Relaxed structures: YAl2N3

One point defect at a time was put into YAl2N3: N-on-Al antisite; Y vacancy; Al-on-Y antisite. The perfect cell has 24 atoms. Its lattice was held, and the atoms relaxed.

A neutral N-on-Al antisite in YAl2N3 (P-3m1), 24-atom cell, relaxed in PBE (VASP):
{"group": "P3m1", "cell": {"a": 6.212, "c": 7.554}, "sites": [["Al", "1c", "2/3", "1/3", 0.1632], ["Al", "3d", 0.1593, 0.3186, 0.1452], ["Al", "3d", 0.5147, 0.0294, 0.8694], ["N", "1a", 0, 0, 0.292], ["N", "1a", 0, 0, 0.6984], ["N", "1b", "1/3", "2/3", 0.9853], ["N", "1c", "2/3", "1/3", 0.7007], ["N", "3d", 0.0132, 0.5066, 0.3143], ["N", "3d", 0.1448, 0.2897, 0.7105], ["N", "3d", 0.3599, 0.18, 0.0207], ["Y", "1b", "1/3", "2/3", 0.5208], ["Y", "3d", 0.3305, 0.1652, 0.4864]]}

A neutral Y vacancy in YAl2N3 (P-3m1), 24-atom cell, spin-polarized, relaxed in PBE (VASP):
{"group": "P-3m1", "cell": {"a": 6.212, "c": 7.554}, "sites": [["Al", "2d", "1/3", "2/3", 0.1469], ["Al", "6i", 0.1604, 0.3208, 0.8363], ["N", "1a", 0, 0, 0], ["N", "2d", "1/3", "2/3", 0.6965], ["N", "3e", 0, 0.5, 0], ["N", "6i", 0.1697, 0.3394, 0.2905], ["Y", "3f", 0, 0.5, 0.5]]}

A neutral Al-on-Y antisite in YAl2N3 (P-3m1), 24-atom cell, relaxed in PBE (VASP):
{"group": "P-3m1", "cell": {"a": 6.212, "c": 7.554}, "sites": [["Al", "1b", 0, 0, 0.5], ["Al", "2d", "1/3", "2/3", 0.1414], ["Al", "6i", 0.1621, 0.3242, 0.838], ["N", "1a", 0, 0, 0], ["N", "2d", "1/3", "2/3", 0.6967], ["N", "3e", 0, 0.5, 0], ["N", "6i", 0.156, 0.3121, 0.3121], ["Y", "3f", 0, 0.5, 0.5]]}
